Relaxed structures: MgS2O7

In MgS2O7, one S atom in 8 (4-fold site) was replaced by V, Se or Te. All runs used one cell of 40 atoms, in which the atoms and the lattice relaxed.

MgS2O7 (P-1), relaxed in r2SCAN+rVV10 (our DFT code):
{"group": "P-1", "cell": {"a": 4.867, "b": 6.994, "c": 8.093, "alpha": 92.93, "beta": 94.56, "gamma": 107.54}, "sites": [["Mg", "1a", 0, 0, 0], ["Mg", "1h", 0.5, 0.5, 0.5], ["O", "2i", 0.0985, 0.8256, 0.1752], ["O", "2i", 0.1275, 0.3243, 0.5864], ["O", "2i", 0.1441, 0.8453, 0.8201], ["O", "2i", 0.2067, 0.5132, 0.8611], ["O", "2i", 0.2645, 0.5744, 0.3066], ["O", "2i", 0.4094, 0.1929, 0.0501], ["O", "2i", 0.456, 0.7296, 0.6513], ["S", "2i", 0.0254, 0.6531, 0.2714], ["S", "2i", 0.362, 0.744, 0.8154]]}

MgS2O7 (P-1), relaxed in HISS (our DFT code):
{"group": "P-1", "cell": {"a": 4.922, "b": 6.906, "c": 8.327, "alpha": 91.94, "beta": 94.86, "gamma": 105.14}, "sites": [["Mg", "1a", 0, 0, 0], ["Mg", "1h", 0.5, 0.5, 0.5], ["O", "2i", 0.0797, 0.7968, 0.161], ["O", "2i", 0.1761, 0.8693, 0.8234], ["O", "2i", 0.1817, 0.3201, 0.6151], ["O", "2i", 0.2087, 0.5513, 0.3241], ["O", "2i", 0.2195, 0.5318, 0.8582], ["O", "2i", 0.387, 0.1925, 0.0737], ["O", "2i", 0.4399, 0.7293, 0.6461], ["S", "2i", 0.0114, 0.3626, 0.7356], ["S", "2i", 0.3745, 0.7531, 0.8086]]}

MgS2O7 (P-1), relaxed in optB88-vdW (SIESTA):
{"group": "P-1", "cell": {"a": 4.844, "b": 7.068, "c": 7.925, "alpha": 94.38, "beta": 94.81, "gamma": 109.78}, "sites": [["Mg", "1a", 0, 0, 0], ["Mg", "1h", 0.5, 0.5, 0.5], ["O", "2i", 0.0923, 0.317, 0.5573], ["O", "2i", 0.0988, 0.8049, 0.8265], ["O", "2i", 0.1188, 0.8708, 0.2057], ["O", "2i", 0.2005, 0.4817, 0.8653], ["O", "2i", 0.3069, 0.6092, 0.3021], ["O", "2i", 0.4326, 0.1963, 0.0184], ["O", "2i", 0.4671, 0.7277, 0.6648], ["S", "2i", 0.0547, 0.6826, 0.2863], ["S", "2i", 0.3452, 0.7259, 0.8299]]}

V substituting for S (4-fold site) in MgS2O7 (P-1), 1 in 8, spin-polarized, relaxed in HSE06 (our DFT code):
40
Lattice="-3.1426 -6.8534 0.0258 4.2774 -0.5222 8.4025 -6.8311 6.6731 -0.0213" pbc="T T T"
Mg -5.021 -0.113 0.031
O -8.553 1.129 0.507
O -3.563 1.227 0.739
O -7.059 2.842 1.052
O -5.28 -3.785 1.247
O -6.09 5.449 1.289
O -4.412 -1.586 1.385
O -6.371 0.558 1.385
O -1.288 0.785 1.413
S -7.523 1.427 1.469
S -2.491 1.537 1.642
V -6.363 4.115 2.138
S -4.574 -2.717 2.252
O -3.323 -3.309 2.657
O -1.168 -5.153 2.862
O -5.065 3.577 2.937
O -2.867 1.589 3.034
O -5.5 -2.519 3.336
O -0.692 -2.3 3.501
Mg -1.996 -3.844 4.184
Mg -3.65 3.037 4.295
O -5.007 1.729 5.192
O -0.085 1.746 5.178
O -2.824 -2.374 5.383
O -4.561 4.471 5.499
O -0.426 -4.128 5.576
O -2.292 2.562 5.732
S 0.749 -4.736 6.149
S -1.071 1.971 6.209
S -3.251 -2.258 6.754
S 1.757 -2.151 6.865
O -4.483 -1.531 6.891
O 0.458 -5.871 6.978
O 0.557 -1.368 6.989
O -1.275 0.85 7.073
O 1.319 -3.67 7.241
O -0.431 3.068 7.213
O -2.224 -1.892 7.682
O 2.749 -1.859 7.866
Mg 1.111 -7.316 8.34

V substituting for S (4-fold site) in MgS2O7 (P-1), 1 in 8, spin-polarized, relaxed in PBEsol (our DFT code):
40
Lattice="-3.1099 -6.8943 0.0175 4.3198 -0.5553 8.3367 -6.8867 6.7708 -0.0475" pbc="T T T"
Mg -5.029 -0.082 0.016
O -8.495 1.135 0.391
O -3.548 1.226 0.699
O -7.038 2.875 1.016
O -5.298 -3.755 1.184
O -4.383 -1.555 1.331
O -6.223 5.578 1.313
O -6.348 0.581 1.41
O -1.236 0.868 1.395
S -7.521 1.454 1.427
S -2.481 1.577 1.615
V -6.392 4.158 2.144
S -4.538 -2.703 2.197
O -3.278 -3.328 2.567
O -1.194 -5.237 2.828
O -4.967 3.626 2.84
O -2.856 1.625 3.021
O -5.442 -2.492 3.32
O -0.617 -2.451 3.434
Mg -1.959 -3.834 4.108
Mg -3.629 3.104 4.248
O -5.091 1.838 5.032
O -0.124 1.792 5.077
O -2.797 -2.366 5.309
O -4.546 4.553 5.419
O -0.468 -4.174 5.599
O -2.347 2.579 5.727
S 0.764 -4.764 6.096
S -1.087 1.991 6.152
S -3.245 -2.259 6.688
S 1.786 -2.162 6.808
O -4.512 -1.559 6.804
O 0.542 -5.947 6.904
O 0.551 -1.403 6.886
O -1.255 0.842 7.01
O 1.374 -3.719 7.204
O -0.422 3.084 7.177
O -2.233 -1.864 7.642
O 2.747 -1.85 7.851
Mg 1.185 -7.389 8.279

V substituting for S (4-fold site) in MgS2O7 (P-1), 1 in 8, spin-polarized, relaxed in r2SCAN (our DFT code):
40
Lattice="-3.0752 -6.8532 0.0361 4.2762 -0.5767 8.283 -6.8548 6.7508 -0.0464" pbc="T T T"
Mg -4.992 -0.073 0.023
O -8.443 1.173 0.361
O -3.488 1.228 0.654
O -7.036 2.94 0.97
O -5.232 -3.719 1.205
O -6.098 5.585 1.293
O -4.367 -1.508 1.374
O -6.29 0.671 1.379
O -1.209 0.872 1.41
S -7.478 1.505 1.387
S -2.455 1.575 1.596
V -6.346 4.19 2.095
S -4.495 -2.664 2.221
O -3.223 -3.26 2.57
O -1.174 -5.16 2.782
O -5.002 3.598 2.85
O -2.87 1.613 2.982
O -5.39 -2.495 3.345
O -0.595 -2.362 3.475
Mg -1.948 -3.83 4.107
Mg -3.639 3.059 4.232
O -0.159 1.76 5.027
O -5.057 1.766 5.053
O -2.767 -2.367 5.31
O -4.535 4.494 5.418
O -0.449 -4.17 5.542
O -2.359 2.542 5.7
S 0.746 -4.792 6.072
S -1.107 1.948 6.108
S -3.237 -2.269 6.674
S 1.756 -2.202 6.794
O -4.506 -1.587 6.772
O 0.469 -5.953 6.883
O 0.527 -1.447 6.858
O -1.27 0.798 6.949
O -0.436 3.031 7.126
O 1.344 -3.745 7.185
O -2.25 -1.872 7.641
O 2.704 -1.881 7.836
Mg 1.173 -7.374 8.235

V substituting for S (4-fold site) in MgS2O7 (P-1), 1 in 8, spin-polarized, relaxed in r2SCAN+rVV10 (our DFT code):
40
Lattice="-2.9741 -6.7827 0.0777 4.247 -0.6725 8.1466 -6.8853 6.7969 -0.08" pbc="T T T"
Mg -4.954 -0.013 0.03
O -8.322 1.259 0.242
O -3.408 1.269 0.535
O -7.026 3.081 0.921
O -5.137 -3.584 1.217
S -7.42 1.626 1.314
O -6.113 5.725 1.323
O -4.318 -1.362 1.439
O -6.198 0.843 1.361
O -1.152 0.963 1.386
S -2.427 1.623 1.529
V -6.304 4.289 2.07
S -4.383 -2.552 2.242
O -3.08 -3.128 2.508
O -1.146 -5.117 2.717
O -4.921 3.682 2.721
O -2.902 1.618 2.897
O -5.225 -2.451 3.413
O -0.48 -2.359 3.53
Mg -1.901 -3.804 4.054
Mg -3.659 3.052 4.145
O -0.291 1.732 4.825
O -5.129 1.773 4.878
O -2.692 -2.352 5.276
O -4.542 4.476 5.331
O -0.479 -4.243 5.507
O -2.468 2.441 5.644
S 0.741 -4.87 5.975
S -1.185 1.857 5.96
S -3.214 -2.305 6.623
S 1.74 -2.292 6.725
O -4.508 -1.666 6.691
O 0.499 -6.055 6.76
O 0.488 -1.573 6.754
O -1.284 0.669 6.758
O -0.48 2.907 6.989
O 1.365 -3.849 7.096
O -2.275 -1.909 7.638
O 2.65 -1.956 7.797
Mg 1.245 -7.401 8.141

V substituting for S (4-fold site) in MgS2O7 (P-1), 1 in 8, spin-polarized, relaxed in HISS (our DFT code):
40
Lattice="-3.1303 -6.8176 0.0327 4.2525 -0.5244 8.3528 -6.8121 6.6418 -0.0143" pbc="T T T"
Mg -5.008 -0.111 0.042
O -8.528 1.126 0.523
O -3.545 1.213 0.745
O -7.043 2.834 1.067
O -5.253 -3.779 1.263
O -6.052 5.414 1.281
O -4.405 -1.588 1.382
O -6.356 0.567 1.384
O -1.285 0.776 1.404
S -7.5 1.43 1.472
S -2.478 1.524 1.638
V -6.324 4.102 2.137
S -4.558 -2.71 2.246
O -3.312 -3.292 2.647
O -1.159 -5.119 2.85
O -5.026 3.56 2.886
O -2.849 1.578 3.02
O -5.474 -2.518 3.326
O -0.701 -2.271 3.499
Mg -1.999 -3.828 4.169
Mg -3.647 3.018 4.274
O -5.012 1.727 5.169
O -0.108 1.741 5.16
O -2.834 -2.37 5.366
O -0.432 -4.11 5.546
O -4.574 4.442 5.471
O -2.3 2.544 5.71
S 0.735 -4.711 6.117
S -1.085 1.962 6.186
S -3.257 -2.25 6.728
S 1.736 -2.145 6.824
O 0.449 -5.839 6.941
O -4.478 -1.525 6.866
O 0.546 -1.368 6.958
O -1.281 0.85 7.048
O 1.3 -3.649 7.188
O -0.453 3.058 7.168
O -2.233 -1.882 7.643
O 2.729 -1.854 7.81
Mg 1.097 -7.283 8.293

Se substituting for S (4-fold site) in MgS2O7 (P-1), 1 in 8, relaxed in HSE06 (our DFT code):
40
Lattice="-3.0855 -6.7736 0.0122 4.2746 -0.5341 8.3708 -6.855 6.6618 -0.0172" pbc="T T T"
Mg -4.979 -0.066 0.014
O -8.48 1.188 0.527
O -3.495 1.197 0.682
O -7.096 2.999 1.07
O -5.215 -3.721 1.226
O -6.062 5.385 1.296
O -4.383 -1.512 1.39
O -6.277 0.72 1.406
O -1.244 0.785 1.439
S -7.481 1.498 1.509
S -2.465 1.519 1.628
S -4.548 -2.649 2.249
Se -6.372 4.132 2.234
O -3.306 -3.235 2.677
O -5.047 3.388 2.73
O -1.1 -5.074 2.888
O -2.885 1.558 3.006
O -5.506 -2.46 3.309
O -0.639 -2.27 3.372
Mg -1.913 -3.684 4.172
Mg -3.719 2.998 4.241
O -0.12 1.797 5.115
O -5.068 1.71 5.151
O -2.733 -2.247 5.392
O -4.609 4.449 5.428
O -0.45 -4.138 5.616
O -2.34 2.564 5.7
S 0.745 -4.738 6.14
S -1.102 1.987 6.154
S -3.211 -2.171 6.749
S 1.758 -2.15 6.801
O -4.442 -1.439 6.863
O 0.552 -1.38 6.931
O 0.493 -5.869 6.988
O -1.28 0.854 7.011
O 1.353 -3.668 7.206
O -0.468 3.074 7.177
O -2.217 -1.828 7.724
O 2.758 -1.846 7.788
Mg 1.162 -7.286 8.328

Se substituting for S (4-fold site) in MgS2O7 (P-1), 1 in 8, relaxed in PBEsol (our DFT code):
40
Lattice="-3.0984 -6.8047 -0.0031 4.2764 -0.5111 8.3508 -6.8389 6.6725 -0.0073" pbc="T T T"
Mg -4.977 -0.074 0.013
O -8.465 1.149 0.496
O -3.479 1.172 0.665
O -7.111 3.001 1.019
O -5.231 -3.74 1.178
O -6.003 5.397 1.285
O -4.363 -1.523 1.363
O -6.246 0.711 1.422
O -1.209 0.781 1.461
S -7.472 1.486 1.496
S -2.451 1.513 1.627
S -4.557 -2.667 2.228
Se -6.36 4.133 2.225
O -3.315 -3.277 2.671
O -5.043 3.338 2.724
O -1.12 -5.088 2.875
O -2.881 1.563 3.018
O -5.536 -2.46 3.284
O -0.666 -2.25 3.35
Mg -1.917 -3.693 4.151
Mg -3.709 3.009 4.239
O -0.09 1.802 5.114
O -5.032 1.7 5.156
O -2.728 -2.246 5.36
O -4.592 4.466 5.41
O -0.447 -4.11 5.58
O -2.324 2.616 5.691
S 0.742 -4.738 6.125
S -1.088 2.011 6.153
S -3.217 -2.163 6.728
S 1.749 -2.134 6.784
O -4.472 -1.439 6.819
O 0.524 -1.361 6.89
O 0.452 -5.875 6.976
O -1.295 0.868 7.013
O 1.355 -3.668 7.221
O -0.439 3.094 7.203
O -2.228 -1.798 7.718
O 2.748 -1.813 7.787
Mg 1.148 -7.297 8.293

Se substituting for S (4-fold site) in MgS2O7 (P-1), 1 in 8, relaxed in r2SCAN (our DFT code):
40
Lattice="-3.008 -6.7633 0.0297 4.2608 -0.5979 8.2451 -6.8741 6.7389 -0.0417" pbc="T T T"
Mg -4.949 -0.022 0.012
O -8.374 1.244 0.423
O -3.416 1.207 0.59
O -7.07 3.101 1.007
O -5.133 -3.658 1.194
O -6.042 5.51 1.274
O -4.329 -1.43 1.391
O -6.187 0.832 1.405
O -1.176 0.847 1.447
S -7.422 1.58 1.451
S -2.429 1.551 1.582
S -4.435 -2.597 2.227
Se -6.302 4.22 2.189
O -3.156 -3.171 2.576
O -4.934 3.478 2.594
O -1.075 -5.083 2.841
O -2.902 1.578 2.95
O -5.344 -2.455 3.344
O -0.503 -2.302 3.416
Mg -1.867 -3.689 4.113
Mg -3.724 3.021 4.167
O -0.242 1.813 4.947
O -5.16 1.763 4.98
O -2.672 -2.243 5.316
O -4.598 4.476 5.335
O -0.516 -4.197 5.611
O -2.448 2.528 5.677
S -1.172 1.959 6.046
S 0.718 -4.8 6.056
S -3.198 -2.18 6.662
S 1.743 -2.208 6.722
O -4.459 -1.481 6.728
O 0.508 -1.465 6.801
O 0.513 -5.961 6.884
O -1.292 0.795 6.88
O 1.369 -3.748 7.134
O -0.499 3.032 7.078
O 2.705 -1.881 7.748
O -2.246 -1.816 7.678
Mg 1.225 -7.341 8.219

Se substituting for S (4-fold site) in MgS2O7 (P-1), 1 in 8, relaxed in r2SCAN+rVV10 (our DFT code):
40
Lattice="-2.8604 -6.6638 0.069 4.2312 -0.7185 8.0803 -6.9251 6.8137 -0.0822" pbc="T T T"
Mg -4.901 0.063 0.011
O -8.238 1.407 0.292
O -3.334 1.3 0.431
O -7.026 3.285 0.98
O -4.98 -3.46 1.193
O -6.102 5.72 1.33
O -6.084 1.039 1.367
O -1.133 0.963 1.402
S -7.346 1.743 1.374
O -4.246 -1.221 1.474
S -2.41 1.633 1.486
S -4.256 -2.437 2.244
Se -6.229 4.368 2.176
O -4.792 3.695 2.442
O -2.934 -2.975 2.48
O -1.012 -5.045 2.779
O -2.961 1.609 2.824
O -5.091 -2.397 3.424
O -0.29 -2.353 3.533
Mg -1.787 -3.661 4.053
Mg -3.744 3.044 4.056
O -0.429 1.797 4.692
O -5.315 1.863 4.698
O -4.582 4.495 5.236
O -2.56 -2.221 5.271
O -0.592 -4.327 5.607
O -2.604 2.382 5.603
S 0.705 -4.887 5.908
S -1.285 1.845 5.858
S 1.74 -2.314 6.634
S -3.151 -2.216 6.59
O -4.434 -1.552 6.619
O -1.31 0.632 6.627
O 0.624 -6.103 6.675
O 0.479 -1.613 6.672
O -0.58 2.879 6.907
O 1.401 -3.875 6.995
O 2.643 -1.989 7.714
O -2.256 -1.865 7.662
Mg 1.344 -7.364 8.095

Se substituting for S (4-fold site) in MgS2O7 (P-1), 1 in 8, relaxed in HISS (our DFT code):
40
Lattice="-3.0731 -6.7426 0.0078 4.254 -0.5248 8.3357 -6.8291 6.6322 -0.008" pbc="T T T"
Mg -4.959 -0.066 0.017
O -8.451 1.188 0.541
O -3.485 1.191 0.696
O -7.05 2.974 1.086
O -5.183 -3.717 1.231
O -6.041 5.346 1.286
O -4.364 -1.519 1.374
O -6.263 0.707 1.4
O -1.247 0.774 1.43
S -7.451 1.489 1.51
S -2.453 1.51 1.627
S -4.528 -2.644 2.232
Se -6.346 4.107 2.222
O -3.296 -3.223 2.667
O -5.033 3.377 2.731
O -1.088 -5.046 2.871
O -2.865 1.556 2.997
O -5.481 -2.455 3.282
O -0.633 -2.27 3.336
Mg -1.907 -3.663 4.154
Mg -3.708 2.987 4.228
O -5.057 1.716 5.149
O -0.126 1.803 5.114
O -2.735 -2.234 5.371
O -4.602 4.431 5.416
O -0.451 -4.11 5.59
O -2.332 2.56 5.681
S 0.736 -4.703 6.12
S -1.104 1.993 6.142
S -3.205 -2.151 6.719
S 1.746 -2.133 6.771
O -4.422 -1.416 6.84
O 0.555 -1.359 6.907
O 0.484 -5.823 6.965
O -1.28 0.871 6.999
O -0.483 3.082 7.142
O 1.333 -3.633 7.163
O -2.21 -1.811 7.68
O 2.747 -1.835 7.745
Mg 1.155 -7.246 8.289

Te substituting for S (4-fold site) in MgS2O7 (P-1), 1 in 8, relaxed in HSE06 (our DFT code):
40
Lattice="-3.1404 -6.8444 0.0517 4.2906 -0.5606 8.4193 -6.8826 6.6887 -0.0357" pbc="T T T"
Mg -5.03 -0.107 0.039
O -8.601 1.212 0.476
O -3.572 1.15 0.791
O -7.128 2.955 0.993
O -6.013 5.563 1.234
O -5.347 -3.81 1.302
O -6.409 0.66 1.349
O -4.511 -1.598 1.428
O -1.271 0.783 1.401
S -7.578 1.492 1.441
S -2.491 1.493 1.672
S -4.641 -2.733 2.298
Te -6.4 4.187 2.277
O -3.384 -3.321 2.682
O -1.146 -5.069 2.849
O -4.959 3.312 2.819
O -2.823 1.516 3.075
O -5.552 -2.543 3.398
O -0.813 -2.234 3.506
Mg -1.991 -3.745 4.202
Mg -3.686 2.948 4.318
O -5.051 1.658 5.238
O -0.083 1.789 5.162
O -2.831 -2.331 5.42
O -4.651 4.409 5.484
O -0.421 -4.197 5.603
O -2.311 2.522 5.759
S 0.743 -4.801 6.189
S -1.06 1.971 6.209
S -3.276 -2.23 6.785
S 1.75 -2.215 6.879
O -4.515 -1.514 6.907
O 0.44 -5.924 7.033
O 0.556 -1.426 7.022
O -1.21 0.843 7.076
O -0.443 3.085 7.212
O 1.317 -3.724 7.277
O -2.261 -1.854 7.723
O 2.767 -1.915 7.854
Mg 1.111 -7.346 8.367

Te substituting for S (4-fold site) in MgS2O7 (P-1), 1 in 8, relaxed in PBEsol (our DFT code):
40
Lattice="-3.1474 -6.871 0.0367 4.2888 -0.5398 8.3901 -6.8692 6.7018 -0.0231" pbc="T T T"
Mg -5.024 -0.112 0.039
O -8.585 1.183 0.444
O -3.553 1.127 0.774
O -7.143 2.968 0.94
O -5.951 5.584 1.233
O -5.357 -3.822 1.256
O -4.493 -1.6 1.403
O -6.375 0.662 1.365
O -1.231 0.782 1.425
S -7.567 1.489 1.428
S -2.475 1.489 1.673
S -4.644 -2.743 2.28
Te -6.387 4.188 2.267
O -3.384 -3.35 2.675
O -1.161 -5.074 2.832
O -4.954 3.251 2.796
O -2.816 1.522 3.088
O -5.577 -2.54 3.378
O -0.833 -2.211 3.486
Mg -1.99 -3.751 4.18
Mg -3.681 2.961 4.313
O -5.023 1.651 5.235
O -0.064 1.798 5.15
O -2.826 -2.326 5.385
O -4.64 4.424 5.456
O -0.424 -4.174 5.56
O -2.308 2.571 5.753
S 0.735 -4.803 6.164
S -1.053 1.993 6.203
S -3.282 -2.219 6.761
S 1.739 -2.2 6.851
O -4.547 -1.514 6.861
O 0.399 -5.932 7.012
O 0.527 -1.408 6.97
O -1.225 0.852 7.071
O -0.418 3.103 7.233
O 1.314 -3.725 7.282
O -2.273 -1.82 7.715
O 2.756 -1.884 7.841
Mg 1.097 -7.359 8.325

Te substituting for S (4-fold site) in MgS2O7 (P-1), 1 in 8, relaxed in r2SCAN (our DFT code):
40
Lattice="-3.0878 -6.844 0.06 4.2734 -0.5968 8.3036 -6.8836 6.7416 -0.0459" pbc="T T T"
Mg -5.002 -0.079 0.04
O -8.503 1.236 0.379
O -3.494 1.135 0.725
O -7.107 3.028 0.933
O -5.961 5.646 1.207
O -5.288 -3.778 1.267
O -4.473 -1.548 1.415
O -6.326 0.742 1.358
O -1.194 0.826 1.421
S -7.526 1.545 1.391
S -2.448 1.506 1.644
Te -6.342 4.243 2.234
S -4.564 -2.701 2.273
O -3.282 -3.282 2.605
O -4.884 3.337 2.713
O -1.146 -5.075 2.796
O -2.821 1.526 3.043
O -5.447 -2.541 3.408
O -0.734 -2.237 3.511
Mg -1.958 -3.747 4.144
Mg -3.686 2.96 4.259
O -0.164 1.803 5.035
O -5.101 1.679 5.121
O -2.791 -2.323 5.341
O -4.64 4.421 5.401
O -0.467 -4.219 5.57
O -2.383 2.513 5.738
S 0.714 -4.842 6.115
S -1.105 1.96 6.126
S -3.274 -2.226 6.699
S 1.73 -2.25 6.801
O -4.545 -1.545 6.778
O 0.512 -1.481 6.898
O 0.421 -5.982 6.951
O -1.218 0.812 6.979
O -0.456 3.068 7.136
O 1.321 -3.777 7.219
O -2.295 -1.819 7.669
O 2.719 -1.924 7.804
Mg 1.146 -7.385 8.259

Te substituting for S (4-fold site) in MgS2O7 (P-1), 1 in 8, relaxed in HISS (our DFT code):
40
Lattice="-3.1276 -6.8117 0.0478 4.2693 -0.5516 8.386 -6.8549 6.6569 -0.0273" pbc="T T T"
Mg -5.01 -0.107 0.043
O -8.575 1.217 0.488
O -3.564 1.146 0.81
O -7.083 2.929 1.011
O -5.993 5.525 1.224
O -5.315 -3.804 1.309
O -6.4 0.644 1.339
O -4.492 -1.604 1.415
O -1.276 0.771 1.39
S -7.551 1.482 1.441
S -2.48 1.483 1.673
S -4.62 -2.727 2.283
Te -6.369 4.163 2.264
O -3.371 -3.308 2.671
O -1.138 -5.043 2.832
O -4.942 3.306 2.821
O -2.799 1.511 3.068
O -5.525 -2.537 3.375
O -0.802 -2.234 3.471
Mg -1.982 -3.724 4.185
Mg -3.672 2.936 4.307
O -5.041 1.665 5.233
O -0.088 1.793 5.162
O -2.832 -2.318 5.398
O -4.642 4.39 5.472
O -0.423 -4.168 5.578
O -2.303 2.514 5.743
S 0.733 -4.765 6.167
S -1.06 1.974 6.199
S -3.267 -2.209 6.755
S 1.739 -2.198 6.851
O -4.493 -1.49 6.884
O 0.431 -5.879 7.007
O 0.561 -1.406 7.003
O -1.206 0.859 7.067
O 1.296 -3.69 7.233
O -0.456 3.092 7.178
O -2.251 -1.836 7.679
O 2.757 -1.908 7.813
Mg 1.103 -7.304 8.327
